Computed properties of Al6As5P (P31m)

Al6As5P was modelled from AlP (P63mc) by replacing 83.3% of the P by As in an ordered pattern.

Structure relaxed by PBE in our DFT code. Also run on that structure: the hybrid HSE06 (VASP) and r2SCAN (GPAW). Relaxed separately: the machine-learned potential SevenNet-l3i5.

Computing times, on virtual CPUs of a shared Intel Xeon (Granite Rapids) server
Method | k-points | One run
PBE (our DFT code) | 4×5×5 | 85 s on 1 CPU
r2SCAN (GPAW) | 4×5×5 | not given
HSE06 (VASP) | 2×3×3 | not given
SevenNet-l3i5 | n/a | under 1 s on 1 CPU
One run is the wall time to compute the 12-atom cell from scratch, at fixed geometry with those k-points, plus any analysis of its bands, orbitals and charges, which differs between methods.

The formation energy's elemental references include orthorhombic P.

{"space_group": "P31m (No. 157)", "abc_angstrom": [6.954, 6.954, 6.597], "angles": [90, 90, 120], "sites": [["Al", "3c", 0, 0.6754, 0.9976], ["Al", "1a", 0, 0, 0.5112], ["Al", "2b", 0.3333, 0.6667, 0.4986], ["As", "3c", 0, 0.6696, 0.3745], ["P", "1a", 0, 0, 0.8755], ["As", "2b", 0.3333, 0.6667, 0.875]]}

Property | Method and value
Band gap (eV) | PBE gives 1.78, HSE06 gives 2.46, r2SCAN gives 2.14
Formation energy (eV/atom) | PBE gives −0.508, SevenNet-l3i5 gives −0.521
Volume per atom (Å³) | PBE gives 23.03, SevenNet-l3i5 gives 22.98
Mean static permittivity | PBE gives 11.4
Bulk modulus (GPa) | PBE gives 70, SevenNet-l3i5 gives 69
Harmonic-mean electron mass (m_e) | r2SCAN gives 0.315
Harmonic-mean hole mass (m_e) | PBE gives 0.30, r2SCAN gives 0.34
Mean electronic permittivity | PBE gives 9.25

In PBE the gap is direct in this ordered cell; the valence edge is mainly As p; the conduction edge is mainly Al s and As s. Local-orbital RPBE in the program SIESTA disagrees on the harmonic-mean electron mass, giving 0.192 m_e.

At 0 K, PBE finds no imaginary vibration at the zone centre.